Relaxed structures from a DFT study of Na on Hf's site in HfO2 (P21/c)

They can include metastable forms and reference structures, such as a clean host or a free molecule. Learned potentials proposed many of the starting structures, and made any amorphous part.

A periodic cell (Hf23NaO48, charge -3), relaxed in r2SCAN:
72
Lattice="5.9776 -5.1817 -5.2301 5.9776 5.1817 -5.2301 3.3847 0 10.4407" pbc="T T T"
O 8.437 0.836 -7.024
Hf 10.236 -0.195 -6.791
Hf 7.329 -2.841 -6.265
Hf 7.285 2.397 -6.31
O 9.039 -1.694 -6.076
O 10.87 1.218 -5.31
O 6.143 3.829 -5.245
O 11.36 -1.259 -5.102
O 6.232 -1.246 -5.113
O 8.06 -3.345 -4.458
O 8.036 1.733 -4.425
Hf 9.721 -2.376 -4.178
Hf 9.778 2.818 -4.139
Hf 6.87 0.215 -3.716
Hf 11.975 0.216 -3.693
O 8.614 -0.823 -3.425
O 5.301 1.287 -2.759
O 10.399 1.345 -2.717
O 5.159 -3.764 -2.626
O 5.841 -1.328 -2.512
O 10.895 -1.319 -2.483
O 5.668 3.733 -2.456
O 2.518 0.848 -1.825
O 7.609 0.874 -1.808
O 12.706 0.86 -1.802
O 7.651 -4.282 -1.642
Hf 4.232 -0.243 -1.553
Hf 9.325 -0.212 -1.524
Hf 14.468 -0.206 -1.524
Hf 6.435 -2.851 -1.108
Hf 6.412 2.373 -1.097
O 3.06 -1.748 -0.832
O 8.159 -1.707 -0.804
O 8.145 3.438 -0.807
O 4.87 1.245 -0.139
O 9.972 1.26 -0.117
O 5.36 -1.247 0.097
O 10.464 -1.245 0.118
O 7.175 1.725 0.819
O 12.274 1.744 0.809
O 7.154 -3.413 0.872
Hf 8.904 -2.383 1.081
Hf 8.894 2.819 1.069
Na 0.887 0.159 1.533
Hf 6.001 0.207 1.526
Hf 11.118 0.225 1.53
O 2.758 -0.922 1.847
O 7.75 -0.843 1.787
O 12.825 -0.842 1.751
O 7.727 4.321 1.796
O 9.574 -3.874 2.445
O 4.459 1.346 2.48
O 9.529 1.354 2.488
O 5.056 -1.343 2.728
O 10.026 -1.348 2.721
O 10.063 3.851 2.671
O 6.764 0.882 3.413
Hf 3.292 -0.213 3.643
Hf 8.472 -0.233 3.697
Hf 5.584 -2.794 4.136
Hf 5.572 2.376 4.13
O 7.283 -1.701 4.41
O 7.227 3.503 4.404
O 9.008 -3.836 4.976
O 9.112 1.226 5.094
O 4.032 1.273 5.106
O 4.48 -1.25 5.317
O 6.341 1.721 6.015
Hf 8.092 -2.444 6.308
Hf 8.06 2.843 6.288
Hf 5.165 0.21 6.718
O 6.886 -0.889 7.005

A periodic cell (Hf23NaO48, charge -1), relaxed in r2SCAN:
72
Lattice="5.9776 -5.1817 -5.2301 5.9776 5.1817 -5.2301 3.3847 0 10.4407" pbc="T T T"
O 8.406 0.787 -7.002
Hf 10.167 -0.244 -6.739
Hf 7.271 2.387 -6.321
O 8.933 -1.862 -5.875
O 10.862 1.225 -5.324
O 6.118 3.786 -5.257
O 6.275 -1.29 -5.12
O 11.313 -1.263 -5.078
O 8.02 1.745 -4.444
Hf 9.749 2.798 -4.167
Hf 4.726 -2.447 -4.118
Hf 9.793 -2.345 -4.034
Hf 6.871 0.226 -3.727
Hf 11.996 0.226 -3.724
O 7.985 -3.333 -3.487
O 8.655 -0.745 -3.445
O 5.287 1.288 -2.746
O 10.451 1.36 -2.734
O 5.161 -3.806 -2.597
O 5.808 -1.303 -2.532
O 10.893 -1.321 -2.484
O 5.631 3.749 -2.427
O 7.898 -3.949 -2.115
O 12.796 0.946 -1.902
O 2.46 0.854 -1.77
O 7.625 0.943 -1.844
Hf 4.192 -0.218 -1.549
Hf 9.314 -0.17 -1.535
Hf 14.476 -0.233 -1.529
Hf 6.363 -2.787 -1.163
Hf 6.397 2.381 -1.103
O 3.052 -1.759 -0.846
O 8.1 -1.629 -0.821
O 8.086 3.588 -0.796
O 4.843 1.25 -0.109
O 9.998 1.286 -0.143
O 5.369 -1.278 0.074
O 10.435 -1.249 0.104
O 7.266 -3.611 0.578
O 7.211 1.694 0.757
O 12.339 1.667 0.774
Hf 8.884 -2.388 0.986
Hf 8.893 2.83 1.051
Na 0.807 0.024 1.483
Hf 6.037 0.207 1.489
Hf 11.118 0.223 1.513
O 2.766 -0.914 1.833
O 7.702 -0.94 1.803
O 7.69 4.253 1.847
O 12.752 -0.938 1.858
O 9.558 -3.859 2.39
O 4.543 1.336 2.483
O 9.539 1.342 2.458
O 10 -1.35 2.68
O 5.049 -1.317 2.747
O 10.049 3.856 2.66
O 6.815 0.913 3.375
Hf 3.424 -0.265 3.597
Hf 8.459 -0.225 3.693
Hf 10.584 -2.781 3.998
Hf 5.624 -2.807 4.131
Hf 5.599 2.37 4.137
O 7.304 -1.691 4.454
O 7.18 3.576 4.468
O 9.142 -3.843 4.987
O 9.101 1.199 5.097
O 4.035 1.251 5.05
O 4.497 -1.268 5.307
O 6.339 1.691 6.006
Hf 8.044 2.831 6.309
Hf 5.161 0.191 6.708
O 6.865 -0.905 7.02

A periodic cell (Hf23NaO48, charge +1), relaxed in r2SCAN:
72
Lattice="5.9776 -5.1817 -5.2301 5.9776 5.1817 -5.2301 3.3847 0 10.4407" pbc="T T T"
Na 12.203 0.101 -9.042
O 8.429 0.822 -6.981
Hf 10.154 -0.28 -6.755
Hf 7.28 2.407 -6.294
O 8.977 -1.803 -5.911
O 10.835 1.227 -5.287
O 6.123 3.778 -5.262
O 6.252 -1.305 -5.109
O 11.388 -1.254 -5.11
O 8.029 1.826 -4.322
O 8.225 -3.598 -4.176
Hf 9.86 2.624 -4.228
Hf 9.922 -2.316 -4.096
Hf 6.893 0.187 -3.712
Hf 12.064 0.188 -3.702
O 8.652 -0.862 -3.436
O 5.323 1.261 -2.747
O 10.479 1.299 -2.719
O 5.127 -3.73 -2.555
O 5.85 -1.301 -2.534
O 10.961 -1.319 -2.495
O 5.638 3.711 -2.431
O 7.768 -4.294 -1.898
O 12.814 0.928 -1.896
O 7.643 0.85 -1.814
O 2.514 0.878 -1.783
Hf 4.232 -0.204 -1.531
Hf 9.342 -0.228 -1.532
Hf 6.373 -2.756 -1.142
Hf 6.465 2.356 -1.136
O 8.167 -1.751 -0.861
O 8.202 3.5 -0.919
O 3.02 -1.647 -0.669
O 4.909 1.244 -0.108
O 10.003 1.257 -0.137
O 5.412 -1.307 0.063
O 10.446 -1.27 0.12
O 7.26 -3.599 0.601
O 7.222 1.717 0.774
O 12.312 1.668 0.754
Hf 8.894 -2.398 1.033
Hf 8.94 2.778 1.053
Hf 6.051 0.231 1.492
Hf 11.123 0.204 1.532
O 7.674 -0.96 1.802
O 12.798 -0.91 1.828
O 7.765 4.261 1.796
O 2.198 0.458 1.918
O 9.59 -3.87 2.425
O 9.532 1.322 2.469
O 4.515 1.359 2.521
O 4.692 -1.322 2.583
O 10.009 -1.367 2.712
O 10.092 3.827 2.665
O 6.776 0.863 3.378
Hf 8.472 -0.236 3.7
Hf 8.521 4.94 3.682
Hf 3.51 -0.187 3.812
Hf 5.617 -2.854 4.136
Hf 10.612 -2.814 4.066
Hf 5.631 2.388 4.147
O 7.238 -1.664 4.44
O 7.215 3.541 4.438
O 9.062 -3.826 4.964
O 4.064 1.248 5.122
O 9.153 1.188 5.102
O 4.548 -1.258 5.304
O 6.373 1.669 6.001
Hf 8.064 -2.416 6.314
Hf 8.061 2.779 6.305
Hf 5.199 0.196 6.768
O 6.866 -0.935 7.087

A periodic cell (Hf23NaO48, charge -2, atomic moments summing to 0.8 μB), relaxed in r2SCAN:
72
Lattice="5.9776 -5.1817 -5.2301 5.9776 5.1817 -5.2301 3.3847 0 10.4407" pbc="T T T"
O 8.447 0.843 -7.019
Hf 10.242 -0.193 -6.791
Hf 7.314 -2.831 -6.275
Hf 7.278 2.403 -6.309
O 9.032 -1.69 -6.068
O 10.87 1.224 -5.307
O 6.141 3.827 -5.245
O 6.234 -1.251 -5.113
O 11.359 -1.26 -5.105
O 8.068 -3.36 -4.454
O 8.041 1.729 -4.421
Hf 9.743 -2.374 -4.174
Hf 9.783 2.813 -4.14
Hf 6.861 0.213 -3.717
Hf 11.974 0.211 -3.694
O 8.605 -0.839 -3.431
O 5.298 1.285 -2.756
O 10.4 1.342 -2.719
O 5.164 -3.765 -2.622
O 5.837 -1.324 -2.513
O 10.893 -1.319 -2.49
O 5.667 3.733 -2.459
O 2.521 0.86 -1.816
O 7.614 0.879 -1.812
O 12.713 0.869 -1.81
O 7.657 -4.278 -1.637
Hf 4.235 -0.238 -1.55
Hf 9.328 -0.209 -1.524
Hf 14.472 -0.203 -1.523
Hf 6.426 -2.839 -1.11
Hf 6.408 2.374 -1.103
O 3.054 -1.74 -0.825
O 8.155 -1.702 -0.809
O 8.143 3.448 -0.813
O 4.869 1.248 -0.135
O 9.972 1.263 -0.118
O 5.362 -1.251 0.095
O 10.463 -1.245 0.115
O 7.18 1.721 0.813
O 12.279 1.735 0.808
O 7.166 -3.428 0.856
Hf 8.911 -2.384 1.078
Hf 8.898 2.814 1.071
Na 0.878 0.145 1.528
Hf 6.001 0.206 1.524
Hf 11.115 0.222 1.528
O 2.746 -0.924 1.849
O 7.744 -0.853 1.785
O 12.818 -0.849 1.757
O 7.724 4.315 1.795
O 9.576 -3.871 2.448
O 4.457 1.344 2.482
O 9.532 1.352 2.491
O 5.049 -1.341 2.727
O 10.026 -1.345 2.721
O 10.062 3.854 2.671
O 6.767 0.886 3.411
Hf 3.31 -0.212 3.65
Hf 8.472 -0.228 3.698
Hf 5.583 -2.793 4.136
Hf 5.571 2.378 4.13
O 7.279 -1.695 4.414
O 7.221 3.513 4.407
O 9.012 -3.83 4.978
O 9.112 1.226 5.098
O 4.033 1.272 5.106
O 4.479 -1.252 5.315
O 6.342 1.716 6.017
Hf 8.092 -2.444 6.31
Hf 8.059 2.84 6.29
Hf 5.161 0.207 6.718
O 6.878 -0.894 7.012

A periodic cell (Hf23NaO48, atomic moments summing to 0.9 μB), relaxed in r2SCAN:
72
Lattice="5.9776 -5.1817 -5.2301 5.9776 5.1817 -5.2301 3.3847 0 10.4407" pbc="T T T"
O 8.409 0.79 -7.009
Hf 10.165 -0.236 -6.754
Hf 7.268 2.38 -6.323
O 8.945 -1.861 -5.871
O 10.822 1.232 -5.292
O 6.113 3.77 -5.261
O 6.278 -1.301 -5.118
O 11.347 -1.251 -5.092
O 8.012 1.726 -4.425
Hf 4.723 -2.444 -4.118
Hf 9.911 -2.327 -4.096
Hf 9.709 2.803 -4.139
Hf 6.849 0.207 -3.731
Hf 12.01 0.242 -3.711
O 7.949 -3.256 -3.413
O 8.629 -0.85 -3.432
O 5.295 1.28 -2.754
O 10.435 1.344 -2.721
O 5.189 -3.806 -2.569
O 5.787 -1.304 -2.522
O 10.911 -1.314 -2.501
O 5.633 3.744 -2.433
O 7.918 -3.839 -2.159
O 7.638 0.919 -1.855
O 12.813 0.958 -1.91
O 2.456 0.863 -1.768
Hf 4.169 -0.206 -1.552
Hf 9.32 -0.189 -1.533
Hf 14.485 -0.239 -1.532
Hf 6.273 -2.744 -1.09
Hf 6.43 2.374 -1.131
O 3.041 -1.754 -0.823
O 8.075 -1.655 -0.827
O 8.103 3.602 -0.815
O 4.857 1.265 -0.124
O 10.001 1.272 -0.139
O 5.339 -1.272 0.092
O 10.419 -1.262 0.092
O 7.262 -3.623 0.557
O 7.214 1.697 0.742
O 12.354 1.652 0.774
Hf 8.879 -2.4 0.985
Hf 8.897 2.829 1.053
Na 0.777 0.022 1.466
Hf 6.051 0.212 1.485
Hf 11.111 0.218 1.513
O 7.693 -0.952 1.793
O 2.762 -0.854 1.847
O 12.752 -0.94 1.859
O 7.693 4.247 1.85
O 9.56 -3.858 2.386
O 4.538 1.339 2.46
O 9.534 1.342 2.458
O 9.993 -1.342 2.671
O 10.054 3.854 2.661
O 5.046 -1.332 2.75
O 6.808 0.908 3.366
Hf 3.491 -0.284 3.62
Hf 8.455 -0.226 3.692
Hf 10.588 -2.764 3.985
Hf 5.633 -2.827 4.141
Hf 5.606 2.374 4.135
O 7.304 -1.692 4.461
O 7.177 3.582 4.469
O 9.179 -3.846 5.003
O 4.026 1.247 5.031
O 9.099 1.187 5.097
O 4.509 -1.278 5.306
O 6.329 1.688 6
Hf 8.036 2.825 6.306
Hf 5.16 0.187 6.709
O 6.856 -0.909 7.029

A periodic cell (Hf47NaO96, charge -3), relaxed in r2SCAN:
144
Lattice="-4.249 10.3634 -5.2171 -4.249 -10.3634 -5.2171 -6.8419 0 10.4537" pbc="T T T"
Na -7.623 0.154 -8.914
O -8.816 -1.459 -7.663
O -6.858 -4.316 -7.037
Hf -10.214 -0.204 -6.774
O -6.838 0.891 -6.846
Hf -8.052 -2.819 -6.322
Hf -8.043 2.33 -6.326
O -6.332 -1.753 -6.016
O -6.321 3.478 -6.017
O -4.604 -9.017 -5.451
O -4.49 -3.921 -5.342
O -9.61 1.238 -5.278
O -4.465 1.265 -5.322
O -4.497 6.395 -5.339
O -9.112 -1.26 -5.079
O -7.295 -3.475 -4.4
O -7.294 6.901 -4.417
O -7.329 1.765 -4.348
Hf -5.521 -7.628 -4.125
Hf -10.679 -2.369 -4.137
Hf -5.58 -2.373 -4.146
Hf -5.582 2.792 -4.144
Hf -5.552 8.016 -4.142
Hf -8.444 -4.984 -3.691
Hf -3.352 -4.962 -3.703
Hf -8.476 0.223 -3.684
Hf -3.357 0.212 -3.707
Hf -8.458 5.4 -3.704
Hf -3.35 5.388 -3.712
O -6.738 -6.076 -3.409
O -11.85 -0.871 -3.408
O -6.755 -0.865 -3.42
O -6.747 4.315 -3.417
O -4.925 6.45 -2.753
O -10.024 -3.856 -2.733
O -4.926 -3.848 -2.734
O -10.044 1.337 -2.698
O -4.941 1.318 -2.731
O -5.079 -8.945 -2.606
O -4.393 -6.492 -2.504
O -9.553 -1.342 -2.48
O -4.454 -1.34 -2.5
O -9.542 3.843 -2.492
O -4.443 3.818 -2.499
O -7.717 -4.331 -1.797
O -2.607 -4.296 -1.81
O -12.831 0.854 -1.797
O -7.739 0.85 -1.777
O -2.633 0.866 -1.82
O -7.721 6.044 -1.801
Hf -5.989 -5.422 -1.539
Hf -11.126 -0.231 -1.503
Hf -6.01 -0.22 -1.527
Hf -5.998 4.957 -1.537
Hf -8.901 -2.825 -1.085
Hf -3.787 -2.806 -1.087
Hf -8.909 2.37 -1.068
Hf -3.772 2.367 -1.085
Hf -8.882 7.559 -1.078
O -7.176 -6.916 -0.806
O -12.283 -1.747 -0.811
O -7.181 -1.739 -0.816
O -2.151 -1.672 -0.803
O -7.18 3.448 -0.813
O -2.102 3.489 -0.803
O -7.187 8.644 -0.792
O -10.436 -3.964 -0.125
O -5.361 -3.928 -0.123
O -10.464 1.244 -0.102
O -5.363 1.254 -0.123
O -10.461 6.444 -0.109
O -5.356 6.431 -0.127
O -9.975 -6.457 0.131
O -4.881 -6.429 0.116
O -9.971 -1.268 0.117
O -4.891 -1.253 0.116
O -9.96 3.934 0.116
O -4.878 3.925 0.117
O -8.15 -8.636 0.815
O -13.267 -3.483 0.804
O -8.156 -3.461 0.812
O -8.158 1.72 0.817
O -3.061 1.728 0.81
O -13.258 1.851 0.788
O -8.15 6.896 0.813
Hf -6.426 -7.557 1.09
Hf -11.549 -2.367 1.11
Hf -6.441 -2.378 1.082
Hf -11.594 2.795 1.077
Hf -6.441 2.802 1.082
Hf -9.333 -4.976 1.538
Hf -9.346 0.203 1.546
Hf -4.216 0.216 1.524
Hf -9.338 5.396 1.542
O -7.599 -6.038 1.792
O -7.595 -0.86 1.794
O -2.525 -0.863 1.788
O -7.611 4.308 1.801
O -12.698 4.365 1.803
O -12.582 -0.925 1.861
O -10.898 -3.856 2.506
O -5.773 -3.845 2.486
O -10.88 1.344 2.512
O -5.795 1.336 2.485
O -10.895 6.534 2.507
O -10.415 -6.521 2.74
O -10.291 -1.348 2.748
O -5.303 -1.345 2.724
O -5.301 3.837 2.73
O -10.393 9.037 2.694
O -10.406 3.859 2.754
O -8.574 -4.301 3.416
O -3.514 0.834 3.43
O -8.566 0.875 3.421
O -8.584 6.037 3.419
Hf -11.986 -5.417 3.716
Hf -6.855 -5.393 3.696
Hf -12.061 -0.218 3.658
Hf -6.862 -0.219 3.691
Hf -11.985 4.955 3.71
Hf -6.877 4.957 3.698
Hf -9.762 -2.797 4.139
Hf -9.768 2.363 4.145
Hf -4.641 2.361 4.133
Hf -9.756 -8.025 4.207
Hf -9.79 7.58 4.156
O -8.015 -6.88 4.376
O -8.026 -1.72 4.423
O -8.037 3.452 4.425
O -6.206 1.249 5.094
O -10.932 8.996 5.217
O -10.852 -6.413 5.345
O -10.857 -1.263 5.349
O -5.72 -1.255 5.328
O -10.835 3.905 5.352
O -9.016 -3.447 6.035
O -8.998 1.703 6.032
Hf -7.297 -2.363 6.313
Hf -7.288 2.796 6.322
Hf -5.076 0.216 6.745
O -8.481 -0.877 7.035
O -8.476 4.29 7.037
O -6.634 1.312 7.684
Hf -7.718 -0.212 8.948

A periodic cell (Hf47NaO96, charge -1), relaxed in r2SCAN:
144
Lattice="-4.249 10.3634 -5.2171 -4.249 -10.3634 -5.2171 -6.8419 0 10.4537" pbc="T T T"
Na -7.681 0.043 -8.955
O -8.834 -1.449 -7.652
O -6.584 1.212 -7.285
O -6.856 -4.27 -7.05
Hf -10.25 -0.205 -6.756
Hf -8.072 -2.804 -6.316
Hf -8.095 2.416 -6.34
O -6.394 -1.608 -5.993
O -6.369 3.543 -5.994
O -4.482 -9.016 -5.423
O -4.504 -3.924 -5.339
O -4.469 1.234 -5.34
O -9.621 1.261 -5.27
O -4.509 6.385 -5.326
O -9.138 -1.253 -5.069
O -7.225 1.576 -4.591
O -7.282 -3.482 -4.432
O -7.308 6.868 -4.416
Hf -5.585 2.78 -4.165
Hf -5.523 -7.615 -4.109
Hf -10.7 -2.359 -4.123
Hf -5.598 -2.355 -4.135
Hf -5.587 8.003 -4.126
Hf -8.455 -4.97 -3.7
Hf -3.356 -4.944 -3.695
Hf -8.486 0.213 -3.69
Hf -3.363 0.207 -3.691
Hf -8.477 5.386 -3.677
Hf -3.378 5.386 -3.713
O -6.757 -6.086 -3.396
O -11.874 -0.859 -3.377
O -6.796 -0.91 -3.366
O -6.806 4.218 -3.376
O -10.034 -3.852 -2.735
O -4.942 -3.824 -2.727
O -10.053 1.324 -2.682
O -4.937 1.32 -2.738
O -4.944 6.444 -2.747
O -5.036 -8.941 -2.581
O -4.424 -6.447 -2.494
O -9.571 -1.332 -2.468
O -4.465 -1.321 -2.495
O -9.585 3.829 -2.458
O -4.448 3.826 -2.495
O -7.723 -4.295 -1.816
O -2.618 -4.27 -1.814
O -7.706 0.924 -1.843
O -2.609 0.891 -1.823
O -7.718 6.051 -1.812
O -12.888 0.87 -1.711
Hf -6.028 -5.397 -1.533
Hf -11.152 -0.215 -1.48
Hf -6.021 -0.219 -1.518
Hf -6.006 4.943 -1.528
Hf -8.912 -2.806 -1.083
Hf -3.813 -2.803 -1.076
Hf -8.916 2.365 -1.053
Hf -3.772 2.37 -1.086
Hf -8.9 7.539 -1.075
O -7.207 -6.875 -0.756
O -12.298 -1.745 -0.803
O -7.209 -1.707 -0.775
O -2.184 -1.658 -0.781
O -7.214 3.474 -0.771
O -2.087 3.496 -0.788
O -7.214 8.655 -0.772
O -12.377 3.34 -0.63
O -10.439 -3.951 -0.129
O -5.38 -3.941 -0.103
O -10.502 1.257 -0.058
O -5.35 1.262 -0.123
O -10.476 6.421 -0.095
O -5.363 6.439 -0.124
O -4.874 -6.464 0.122
O -9.988 -6.444 0.136
O -9.982 -1.266 0.132
O -4.903 -1.259 0.125
O -4.882 3.926 0.118
O -10.002 3.92 0.153
O -8.162 -8.651 0.83
O -8.149 -3.491 0.821
O -8.143 1.688 0.798
O -3.026 1.705 0.795
O -8.159 6.892 0.815
Hf -6.454 -7.575 1.112
Hf -11.568 -2.388 1.092
Hf -6.436 -2.394 1.103
Hf -6.44 2.807 1.089
Hf -11.523 2.823 1.23
Hf -9.333 -4.966 1.533
Hf -9.307 0.19 1.542
Hf -4.221 0.22 1.521
Hf -9.33 5.414 1.552
O -7.597 -0.89 1.82
O -2.539 -0.868 1.808
O -13.332 1.875 1.841
O -7.63 4.292 1.816
O -12.667 4.436 1.796
O -7.669 -6.121 1.9
O -12.581 -0.934 1.871
O -10.886 -3.855 2.501
O -5.813 -3.891 2.519
O -10.805 1.325 2.534
O -5.796 1.327 2.486
O -10.89 6.545 2.522
O -10.455 -6.516 2.724
O -5.297 -1.367 2.73
O -5.307 3.84 2.731
O -10.301 -1.337 2.788
O -10.426 3.839 2.762
O -8.538 0.868 3.429
O -3.511 0.865 3.424
O -8.587 6.036 3.42
O -8.605 -4.365 3.465
Hf -11.926 -0.281 3.643
Hf -12.027 -5.381 3.717
Hf -6.848 -0.229 3.702
Hf -12.012 4.984 3.724
Hf -6.874 4.966 3.694
Hf -6.911 -5.458 3.763
Hf -9.883 -7.955 4.044
Hf -4.654 2.368 4.142
Hf -9.744 -2.821 4.163
Hf -9.751 2.342 4.161
Hf -9.799 7.575 4.161
O -8.022 -1.737 4.428
O -8.05 3.462 4.425
O -6.208 1.25 5.097
O -10.965 8.969 5.217
O -10.855 -1.284 5.349
O -5.727 -1.259 5.344
O -10.824 -6.44 5.353
O -10.855 3.881 5.357
O -9.03 -3.431 6.047
O -9.006 1.692 6.027
O -9.026 6.869 6.014
Hf -7.301 -2.365 6.323
Hf -7.322 2.813 6.291
Hf -5.093 0.203 6.753
O -8.499 4.295 7.045
O -8.49 -0.886 7.057
O -6.654 1.341 7.67
O -6.159 -1.31 7.924
Hf -7.734 -0.236 8.957

A periodic cell (Hf47NaO96, charge +1), relaxed in r2SCAN:
144
Lattice="-4.249 10.3634 -5.2171 -4.249 -10.3634 -5.2171 -6.8419 0 10.4537" pbc="T T T"
Na -8.263 0.121 -9.031
O -8.863 -1.453 -7.658
O -6.868 -4.297 -7.05
O -6.716 0.939 -7.125
Hf -10.28 -0.204 -6.747
Hf -8.069 -2.8 -6.346
Hf -8.168 2.449 -6.306
O -6.324 -1.646 -6.128
O -6.366 3.482 -6.032
O -4.577 -8.986 -5.478
O -4.507 -3.919 -5.368
O -9.638 1.252 -5.267
O -4.453 1.256 -5.303
O -4.472 6.382 -5.338
O -9.137 -1.251 -5.09
O -7.24 1.593 -4.592
O -7.291 -3.444 -4.449
O -7.321 6.864 -4.439
Hf -5.591 -2.378 -4.16
Hf -5.607 2.805 -4.159
Hf -5.581 -7.563 -4.137
Hf -10.698 -2.357 -4.139
Hf -5.62 7.977 -4.147
Hf -8.47 -4.953 -3.73
Hf -3.363 -4.971 -3.704
Hf -8.482 0.204 -3.708
Hf -3.339 0.232 -3.667
Hf -8.494 5.393 -3.689
Hf -3.373 5.388 -3.71
O -6.766 -6.044 -3.425
O -6.767 -0.893 -3.431
O -6.813 4.241 -3.401
O -11.896 -0.899 -3.35
O -4.94 -3.821 -2.757
O -4.946 6.447 -2.764
O -10.034 -3.843 -2.742
O -10.048 1.325 -2.696
O -4.946 1.34 -2.741
O -5.095 -8.865 -2.568
O -4.432 -6.434 -2.504
O -9.566 -1.324 -2.494
O -4.46 -1.322 -2.526
O -9.571 3.832 -2.482
O -4.451 3.848 -2.52
O -7.702 0.912 -1.859
O -7.727 -4.29 -1.843
O -2.61 -4.282 -1.84
O -12.857 0.9 -1.779
O -2.631 0.888 -1.826
O -7.727 6.069 -1.832
Hf -6.043 -5.388 -1.547
Hf -11.141 -0.19 -1.505
Hf -6.003 -0.206 -1.549
Hf -6.013 4.966 -1.543
Hf -8.87 -2.78 -1.126
Hf -3.819 -2.806 -1.104
Hf -8.886 2.371 -1.094
Hf -3.8 2.388 -1.098
Hf -8.912 7.555 -1.093
O -7.206 -6.88 -0.78
O -7.192 -1.706 -0.816
O -2.195 -1.675 -0.812
O -7.199 3.474 -0.794
O -2.113 3.508 -0.817
O -7.235 8.68 -0.778
O -12.337 3.407 -0.679
O -12.367 -1.597 -0.64
O -10.477 -3.911 -0.14
O -5.392 -3.946 -0.12
O -10.463 1.267 -0.083
O -5.37 1.265 -0.134
O -10.479 6.438 -0.106
O -5.366 6.451 -0.141
O -4.885 -6.473 0.109
O -9.982 -6.416 0.11
O -9.96 -1.266 0.093
O -4.908 -1.259 0.103
O -4.888 3.939 0.096
O -9.952 3.954 0.13
O -8.168 -8.661 0.799
O -8.169 -3.492 0.784
O -8.155 1.707 0.799
O -3.067 1.74 0.789
O -8.155 6.905 0.789
O -13.289 -3.368 0.883
Hf -11.453 -2.544 0.974
Hf -6.467 -7.593 1.102
Hf -6.447 -2.388 1.082
O -13.112 1.604 1.068
Hf -6.436 2.813 1.074
Hf -11.417 2.889 1.154
Hf -9.29 -5.006 1.532
Hf -9.322 0.226 1.514
Hf -4.233 0.224 1.5
Hf -9.319 5.458 1.557
O -7.663 -0.912 1.806
O -2.521 -0.837 1.772
O -12.719 4.304 1.824
O -7.628 4.314 1.81
O -7.643 -6.116 1.877
O -13.16 0.498 1.938
O -10.849 -3.891 2.48
O -5.817 -3.875 2.497
O -5.827 1.327 2.471
O -10.842 1.388 2.548
O -10.911 6.546 2.507
O -10.699 -1.326 2.605
O -10.432 -6.553 2.729
O -5.328 -1.354 2.702
O -5.303 3.844 2.702
O -10.385 3.896 2.753
O -8.584 -4.349 3.435
O -8.614 0.827 3.427
O -3.536 0.856 3.406
O -8.561 6.107 3.435
Hf -12.023 -5.4 3.694
Hf -6.883 -5.439 3.738
Hf -6.874 -0.224 3.684
Hf -12.014 4.966 3.711
Hf -6.872 4.96 3.654
Hf -11.867 -0.176 3.836
Hf -9.852 -7.994 4.088
Hf -9.76 -2.855 4.139
Hf -4.659 2.366 4.116
Hf -9.729 2.395 4.158
Hf -9.824 7.614 4.165
O -8.088 -1.724 4.392
O -8.027 3.458 4.395
O -6.225 1.262 5.078
O -11 8.973 5.195
O -10.84 -6.436 5.343
O -10.826 -1.255 5.32
O -5.768 -1.255 5.315
O -10.869 3.885 5.342
O -9.03 -3.474 5.991
O -9 1.724 6.027
Hf -7.313 -2.371 6.296
Hf -7.292 2.807 6.291
Hf -5.1 0.203 6.738
O -8.497 -0.891 7.036
O -8.467 4.332 6.999
O -6.648 1.323 7.664
O -6.16 -1.319 7.91
Hf -7.754 -0.233 8.924

A periodic cell (Hf23NaO48, charge +1), relaxed in HSE06:
72
Lattice="5.9776 -5.1817 -5.2301 5.9776 5.1817 -5.2301 3.3847 0 10.4407" pbc="T T T"
Na 12.214 0.103 -9.037
O 8.427 0.825 -6.977
Hf 10.153 -0.276 -6.749
Hf 7.284 2.41 -6.291
O 8.98 -1.801 -5.911
O 10.839 1.228 -5.281
O 6.121 3.786 -5.258
O 6.247 -1.303 -5.111
O 11.386 -1.255 -5.116
O 8.021 1.84 -4.311
O 8.213 -3.595 -4.163
Hf 9.857 2.627 -4.223
Hf 9.915 -2.318 -4.098
Hf 6.895 0.186 -3.714
Hf 12.063 0.186 -3.702
O 8.654 -0.854 -3.438
O 5.324 1.263 -2.74
O 10.484 1.3 -2.711
O 5.132 -3.738 -2.552
O 5.845 -1.304 -2.536
O 10.955 -1.32 -2.496
O 5.642 3.719 -2.438
O 7.797 -4.288 -2.005
O 12.819 0.942 -1.907
O 7.639 0.849 -1.813
O 2.516 0.88 -1.785
Hf 4.233 -0.208 -1.529
Hf 9.341 -0.227 -1.531
Hf 6.378 -2.765 -1.145
Hf 6.461 2.361 -1.136
O 8.169 -1.76 -0.863
O 8.195 3.512 -0.92
O 3.015 -1.637 -0.653
O 4.908 1.24 -0.103
O 10.004 1.254 -0.131
O 5.414 -1.314 0.058
O 10.441 -1.273 0.118
O 7.273 -3.625 0.578
O 12.316 1.656 0.748
O 7.222 1.711 0.768
Hf 8.89 -2.407 1.036
Hf 8.936 2.775 1.057
Hf 6.05 0.228 1.494
Hf 11.119 0.198 1.536
O 7.669 -0.973 1.81
O 12.796 -0.915 1.837
O 7.759 4.252 1.805
O 2.204 0.488 1.895
O 9.593 -3.873 2.431
O 9.533 1.322 2.473
O 4.519 1.355 2.522
O 4.686 -1.319 2.58
O 10.006 -1.368 2.711
O 10.085 3.826 2.669
O 6.783 0.87 3.371
Hf 8.473 -0.235 3.704
Hf 8.518 4.945 3.683
Hf 3.509 -0.188 3.815
Hf 5.617 -2.851 4.139
Hf 10.619 -2.813 4.07
Hf 5.633 2.387 4.148
O 7.212 3.553 4.45
O 7.233 -1.655 4.453
O 9.067 -3.826 4.97
O 4.069 1.246 5.126
O 9.158 1.193 5.106
O 4.54 -1.264 5.308
O 6.375 1.662 5.997
Hf 8.065 -2.418 6.314
Hf 8.058 2.78 6.306
Hf 5.202 0.193 6.769
O 6.859 -0.949 7.1
